Computed properties of Ca3SnGe2Si3 (R3)

This crystal was built from CaSnSi (P3m1; itself made from BaSi2 by substitution) by replacing 66.7% of the Sn by Ge in an ordered pattern.

We optimised the atoms and lattice with plane-wave PBEsol in VASP, keeping the symmetry. For comparison we relaxed it with the machine-learned potential PET-MAD-S 1.6.

Computing times, on virtual CPUs of a shared server
Method | k-points | One run
PBEsol (VASP) | 6×6×6 | 4.4 min on 1 CPU
PET-MAD-S 1.6 | n/a | under 1 s on 1 CPU
One run is the wall time to compute the 9-atom cell from scratch, at fixed geometry with those k-points, plus any analysis of its bands, orbitals and charges, which differs between methods.

The density of states is a broadened average over interpolated bands, and can be 20% or more from the value at the Fermi level itself.

Property | Method and value
Formation energy (eV/atom) | PBEsol gives −0.411, PET-MAD-S 1.6 gives −0.426
Volume per atom (Å³) | PBEsol gives 22.87, PET-MAD-S 1.6 gives 23.37
Bulk modulus (GPa) | PET-MAD-S 1.6 gives 55
Density of states within 0.4 eV of E_F (states/eV per atom) | PBEsol gives 0.16

It has no band gap in PBEsol.

At 0 K, PET-MAD-S 1.6 finds no imaginary vibration in a supercell of 72 atoms. Its PBEsol energy of mixing from CaSnSi and CaGeSi in the P3m1 structure is +10 meV/atom.

The crystal is trigonal (R3). Its primitive cell in POSCAR format:
Ca3SnGe2Si3
1.0
4.0095 0 4.9286
2.0047 3.4723 -4.9286
-2.0047 3.4723 4.9286
Si Ca Ge Sn
3 3 2 1
Direct
0.8895 0.1348 0.8517
0.185 0.7772 0.1985
0.5318 0.4817 0.5562
0.3359 0.9927 0.6467
0.674 0.6867 0.0025
0.98 0.3308 0.3407
0.8032 0.8634 0.4699
0.1326 0.534 0.7993
0.468 0.1987 0.1347